Relaxed structures: Ga8TeSe5S2

One point defect at a time was put into Ga8TeSe5S2: S vacancy (site 2 of 2); Ga vacancy (site 5 of 8); S-on-Ga antisite (site 7 of 8). The perfect cell has 48 atoms. Its lattice was held, and the atoms relaxed.

Ga8TeSe5S2 (P3m1), relaxed in r2SCAN+D3(BJ):
{"group": "P3m1", "cell": {"a": 3.754, "c": 32.133}, "sites": [["Ga", "1b", "1/3", "2/3", 0.3315], ["Ga", "1b", "1/3", "2/3", 0.4068], ["Ga", "1b", "1/3", "2/3", 0.8376], ["Ga", "1b", "1/3", "2/3", 0.9134], ["Ga", "1c", "2/3", "1/3", 0.0808], ["Ga", "1c", "2/3", "1/3", 0.1566], ["Ga", "1c", "2/3", "1/3", 0.5945], ["Ga", "1c", "2/3", "1/3", 0.6701], ["S", "1b", "1/3", "2/3", 0.05], ["S", "1c", "2/3", "1/3", 0.8069], ["Se", "1b", "1/3", "2/3", 0.1924], ["Se", "1b", "1/3", "2/3", 0.5584], ["Se", "1b", "1/3", "2/3", 0.7059], ["Se", "1c", "2/3", "1/3", 0.2955], ["Se", "1c", "2/3", "1/3", 0.9492], ["Te", "1c", "2/3", "1/3", 0.4503]]}

Ga8TeSe5S2 (P3m1), relaxed in rVV10:
{"group": "P3m1", "cell": {"a": 3.841, "c": 32.09}, "sites": [["Ga", "1b", "1/3", "2/3", 0.0858], ["Ga", "1b", "1/3", "2/3", 0.1632], ["Ga", "1b", "1/3", "2/3", 0.5924], ["Ga", "1b", "1/3", "2/3", 0.6693], ["Ga", "1c", "2/3", "1/3", 0.3291], ["Ga", "1c", "2/3", "1/3", 0.4063], ["Ga", "1c", "2/3", "1/3", 0.8427], ["Ga", "1c", "2/3", "1/3", 0.9201], ["S", "1b", "1/3", "2/3", 0.9513], ["S", "1c", "2/3", "1/3", 0.1945], ["Se", "1b", "1/3", "2/3", 0.2924], ["Se", "1b", "1/3", "2/3", 0.4432], ["Se", "1b", "1/3", "2/3", 0.8061], ["Se", "1c", "2/3", "1/3", 0.0492], ["Se", "1c", "2/3", "1/3", 0.7062], ["Te", "1c", "2/3", "1/3", 0.5481]]}

A neutral S vacancy (site 2 of 2) in Ga8TeSe5S2 (P3m1), 48-atom cell, relaxed in r2SCAN+D3(BJ):
47
Lattice="5.631 3.251 0 5.631 -3.251 0 0 0 -32.1327" pbc="T T T"
S 1.864 1.071 -30.565
S 5.615 1.074 -30.565
S 9.368 1.071 -30.566
Ga 5.615 -1.095 -29.579
Ga 3.739 2.156 -29.575
Ga 7.493 2.156 -29.575
Ga 5.615 -1.096 -27.14
Ga 3.738 2.156 -27.138
Ga 7.492 2.155 -27.138
Se 1.861 1.072 -25.985
Se 5.615 1.071 -25.985
Se 9.37 1.072 -25.985
Se 5.621 -1.092 -22.624
Se 3.744 2.159 -22.623
Se 7.498 2.159 -22.623
Ga 1.867 1.075 -21.465
Ga 5.621 1.075 -21.465
Ga 9.375 1.075 -21.465
Ga 1.868 1.076 -19.045
Ga 5.622 1.075 -19.045
Ga 9.376 1.076 -19.045
Te 5.622 -1.092 -17.644
Te 3.745 2.159 -17.645
Te 7.499 2.159 -17.645
Se 3.759 -2.167 -14.124
Se 1.892 1.084 -14.125
Se 5.641 1.092 -14.125
Ga 1.887 -1.08 -12.958
Ga 5.641 -1.081 -12.98
Ga 3.764 2.17 -12.958
Ga 5.642 -1.08 -10.553
Ga 1.888 -1.08 -10.523
Ga 3.765 2.171 -10.523
Se 3.776 -2.158 -9.381
Se 7.509 -2.157 -9.38
Se 5.642 1.075 -9.38
S 1.907 -1.086 -6.222
S 9.401 -1.061 -6.222
Ga 4.068 -1.989 -5.387
Ga 7.449 -2.148 -5.316
Ga 5.621 1.019 -5.316
Ga 3.798 -2.145 -2.934
Ga 7.443 -2.136 -2.858
Ga 5.628 1.008 -2.858
Se 9.381 -1.083 -1.787
Se 7.509 2.159 -1.787
Se 5.619 -1.093 -1.622

A neutral S vacancy (site 2 of 2) in Ga8TeSe5S2 (P3m1), 48-atom cell, relaxed in rVV10:
47
Lattice="5.7621 3.3268 0 5.7621 -3.3268 0 0 0 -32.0902" pbc="T T T"
S 1.897 1.091 -30.553
S 5.737 1.093 -30.553
S 9.578 1.091 -30.553
Ga 5.738 -1.126 -29.552
Ga 3.817 2.201 -29.55
Ga 7.658 2.201 -29.55
Ga 5.739 -1.125 -27.067
Ga 3.818 2.202 -27.066
Ga 7.66 2.201 -27.066
Se 1.897 1.093 -25.888
Se 5.739 1.092 -25.888
Se 9.581 1.093 -25.887
Se 5.752 -1.117 -22.658
Se 3.832 2.21 -22.657
Se 7.673 2.209 -22.657
Ga 1.911 1.101 -21.473
Ga 5.753 1.1 -21.473
Ga 9.594 1.101 -21.472
Ga 1.912 1.101 -19.004
Ga 5.754 1.101 -19.004
Ga 9.595 1.101 -19.004
Te 5.754 -1.117 -17.579
Te 3.833 2.21 -17.581
Te 7.674 2.21 -17.581
Se 1.927 1.105 -14.187
Se 5.764 1.112 -14.187
Se 9.598 1.103 -14.193
Ga 1.924 -1.111 -12.996
Ga 5.759 -1.114 -13.019
Ga 3.844 2.218 -12.996
Ga 5.764 -1.11 -10.545
Ga 3.842 2.213 -10.513
Ga 7.681 2.216 -10.513
Se 3.853 -2.214 -9.34
Se 7.672 -2.21 -9.346
Se 5.766 1.092 -9.346
S 1.827 -1.028 -6.317
S 3.867 2.092 -6.317
Ga 4.353 -1.925 -5.741
Ga 2.178 0.969 -5.134
Ga 5.772 1.398 -5.134
Ga 9.554 1.077 -3.122
Ga 7.62 -2.214 -2.652
Ga 5.736 1.048 -2.652
Se 5.676 -1.161 -1.595
Se 9.575 -1.089 -1.636
Se 7.688 2.179 -1.636

A neutral Ga vacancy (site 5 of 8) in Ga8TeSe5S2 (P3m1), 48-atom cell, relaxed in r2SCAN+D3(BJ):
47
Lattice="5.631 3.251 0 5.631 -3.251 0 0 0 -32.1327" pbc="T T T"
S 3.727 -2.115 -30.505
S 7.481 -2.115 -30.505
S 5.604 1.136 -30.506
Ga 1.85 -1.032 -29.516
Ga 5.604 -1.032 -29.516
Ga 9.358 -1.032 -29.516
Ga 1.848 -1.04 -27.075
Ga 5.602 -1.04 -27.075
Ga 9.356 -1.04 -27.075
Se 3.725 -2.125 -25.918
Se 7.479 -2.125 -25.918
Se 5.602 1.127 -25.918
Se 5.594 -1.243 -22.461
Se 3.711 2.016 -22.453
Se 7.476 2.016 -22.454
Ga 1.837 0.931 -21.289
Ga 5.594 0.927 -21.311
Ga 9.35 0.932 -21.289
Ga 1.834 0.912 -18.862
Ga 5.595 0.905 -18.891
Ga 9.356 0.913 -18.862
Te 3.725 1.995 -17.452
Te 7.465 1.994 -17.451
Te 5.596 -1.238 -17.435
Se 1.882 0.658 -14.266
Se 9.432 0.658 -14.261
Se 5.657 0.18 -13.25
Ga 3.697 1.787 -13.18
Ga 7.615 1.788 -13.181
Ga 5.657 -0.594 -10.898
Ga 1.878 -0.848 -10.814
Ga 9.436 -0.849 -10.812
Se 3.872 -1.854 -9.781
Se 7.442 -1.854 -9.78
Se 5.657 1.406 -9.518
S 1.904 -0.902 -6.33
S 5.654 -0.906 -6.333
S 9.404 -0.902 -6.331
Ga 3.778 -1.987 -5.341
Ga 7.53 -1.987 -5.341
Ga 5.654 1.263 -5.347
Ga 3.777 -1.995 -2.9
Ga 7.529 -1.995 -2.9
Ga 5.653 1.256 -2.904
Se 1.898 -0.913 -1.746
Se 5.653 -0.911 -1.745
Se 9.408 -0.913 -1.746

A neutral Ga vacancy (site 5 of 8) in Ga8TeSe5S2 (P3m1), 48-atom cell, relaxed in rVV10:
47
Lattice="5.7621 3.3268 0 5.7621 -3.3268 0 0 0 -32.0902" pbc="T T T"
S 3.794 -2.163 -30.516
S 7.636 -2.163 -30.516
S 5.715 1.164 -30.516
Ga 1.873 -1.055 -29.51
Ga 5.715 -1.055 -29.51
Ga 9.556 -1.055 -29.51
Ga 1.871 -1.064 -27.02
Ga 5.712 -1.064 -27.02
Ga 9.554 -1.064 -27.02
Se 3.792 -2.173 -25.837
Se 7.633 -2.173 -25.837
Se 5.712 1.153 -25.837
Se 5.708 -1.258 -22.516
Se 3.78 2.08 -22.509
Se 7.636 2.08 -22.51
Ga 1.864 0.968 -21.313
Ga 5.708 0.965 -21.341
Ga 9.552 0.969 -21.313
Ga 5.71 0.938 -18.87
Ga 1.863 0.944 -18.834
Ga 9.559 0.944 -18.833
Te 5.712 -1.249 -17.386
Te 3.799 2.055 -17.4
Te 7.623 2.054 -17.4
Se 1.934 0.675 -14.282
Se 9.689 0.675 -14.274
Se 5.811 0.145 -13.262
Ga 3.815 1.815 -13.176
Ga 7.803 1.818 -13.179
Ga 1.946 -0.889 -10.759
Ga 9.674 -0.891 -10.757
Ga 5.811 -0.641 -10.831
Se 3.981 -1.923 -9.689
Se 7.639 -1.922 -9.685
Se 5.81 1.413 -9.435
S 1.965 -0.921 -6.356
S 5.802 -0.924 -6.359
S 9.638 -0.921 -6.356
Ga 3.882 -2.031 -5.351
Ga 7.721 -2.031 -5.35
Ga 5.802 1.294 -5.355
Ga 3.879 -2.04 -2.86
Ga 7.719 -2.04 -2.86
Ga 5.799 1.288 -2.863
Se 1.957 -0.932 -1.68
Se 5.799 -0.93 -1.68
Se 9.641 -0.932 -1.68

A neutral S-on-Ga antisite (site 7 of 8) in Ga8TeSe5S2 (P3m1), 48-atom cell, spin-polarized, relaxed in r2SCAN+D3(BJ):
48
Lattice="5.631 3.251 0 5.631 -3.251 0 0 0 -32.1327" pbc="T T T"
S 3.848 -2.214 -30.481
S 1.958 1.033 -30.505
S 5.714 1.019 -30.481
Ga 1.963 -1.13 -29.517
Ga 5.726 -1.142 -29.496
Ga 3.834 2.11 -29.517
Ga 5.714 -1.135 -27.065
Ga 3.829 2.118 -27.08
Ga 7.585 2.121 -27.08
Se 1.96 1.032 -25.913
Se 5.708 1.038 -25.923
Se 9.459 1.034 -25.923
Se 1.881 -1.081 -22.626
Se 5.634 -1.081 -22.627
Se 3.758 2.17 -22.626
Ga 3.757 -2.165 -21.475
Ga 7.511 -2.165 -21.475
Ga 5.634 1.086 -21.475
Ga 3.752 -2.161 -19.057
Ga 7.506 -2.161 -19.058
Ga 5.629 1.09 -19.057
Te 1.872 -1.075 -17.648
Te 5.626 -1.076 -17.647
Te 9.38 -1.076 -17.648
Se 3.687 -2.117 -14.2
Se 7.441 -2.116 -14.199
Se 5.564 1.135 -14.2
Ga 1.81 -1.032 -13.039
Ga 5.563 -1.032 -13.04
Ga 9.318 -1.033 -13.039
Ga 1.804 -1.032 -10.61
Ga 5.555 -1.028 -10.612
Ga 9.314 -1.028 -10.61
Se 3.681 -2.113 -9.462
Se 7.433 -2.112 -9.465
Se 5.558 1.138 -9.462
S 1.766 -1.001 -6.245
S 5.414 -0.953 -6.246
S 9.263 -1.021 -6.245
Ga 7.288 -2.034 -5.467
Ga 9.235 1.119 -5.165
Ga 5.531 1.204 -5.165
S 7.405 -2.103 -3.205
Ga 9.362 0.877 -2.738
Ga 5.803 1.214 -2.738
Se 5.799 -1.176 -2.008
Se 7.679 1.811 -1.374
Se 4.15 2.202 -1.376
